Computed properties of WMoAuAl5 (Pmm2)

WMoAuAl5 was built from NbMoAgAl5 (Pmm2; itself made from NbMoAl6 by substitution) by replacing Ag by Au, then replacing Nb by W.

Method
Structure relaxed by r2SCAN in our DFT code. Relaxed separately: the hybrid HSE06 (our DFT code), PBEsol (our DFT code) and the machine-learned potential PET-MAD-S 1.6.

Computing times, on virtual CPUs of a shared AMD EPYC server
Method | k-points | One run
r2SCAN (our DFT code) | 9×10×4 | 75 s on 1 CPU
r2SCAN (VASP) | 9×10×4 | not given
PBEsol (our DFT code) | 9×10×4 | 61 s on 1 CPU
r2SCAN+D3(BJ)+SOC (our DFT code) | 9×10×4 | 85 s on 2 CPUs
r2SCAN-L (VASP) | 9×10×4 | not given
HSE06 (our DFT code) | 7×8×3 | 81 s on 2 CPUs
PET-MAD-S 1.6 | n/a | under 1 s on 1 CPU
PBEsol+DMFT (w2dynamics) | 10×10×4 | not given
One run is the wall time to compute the 8-atom cell from scratch, at fixed geometry with those k-points, plus any analysis of its bands, orbitals and charges, which differs between methods. DMFT's k-points and times are for primitive cells, which can have fewer atoms, and one run covers its bands and all the iterations of its loop.

HSE06 tends to make a metal's bands too wide and its moments too large, so a GGA is often nearer to measurement. The density of states is a broadened average over interpolated bands, and can be 20% or more from the value at the Fermi level itself.

Properties
Property | r2SCAN | HSE06 | PBEsol | PET-MAD-S 1.6
Formation energy (eV/atom) | −0.291 | −0.308 | −0.267 | −0.278
Volume per atom (Å³) | 15.10 | 15.05 | 15.00 | 15.13
Bulk modulus (GPa) | 165 | 165 | 163 | 150
Density of states at E_F (states/eV per atom) | 0.18 | 0.11 | 0.20 | n/a
Shear modulus (GPa) | 101 | 101 | 97 | 88
Debye temperature from elasticity (K) | 462 | 464 | 453 | 433
Highest phonon at Γ (cm⁻¹) | n/a | 409 | 401 | 407

It has no band gap in r2SCAN, and the states at the Fermi level are mainly Mo d and W d. It has none in HSE06 either. Dynamical mean-field theory (PBEsol+DMFT in w2dynamics; U = 3.2 eV and J = 0.53 eV on Mo d) describes the paramagnet at 600 K. Such results depend on U and J. The paramagnet is a Fermi liquid. It has a mass enhancement of 1.1 and no large unscreened d moment.

Stability
At 0 K, PBEsol finds no imaginary vibration at the zone centre.

Structure
The crystal is orthorhombic, Pmm2 (No. 25), with a = 3.728 Å, b = 3.737 Å, c = 8.669 Å. Its sites are Al 1d (1/2, 1/2, 0.013), 1a (0, 0, 0.488), 1b (0, 1/2, 0.251), 1c (1/2, 0, 0.749), 1b (0, 1/2, 0.750); W 1d (1/2, 1/2, 0.517); Mo 1a (0, 0, 0.982); Au 1c (1/2, 0, 0.250).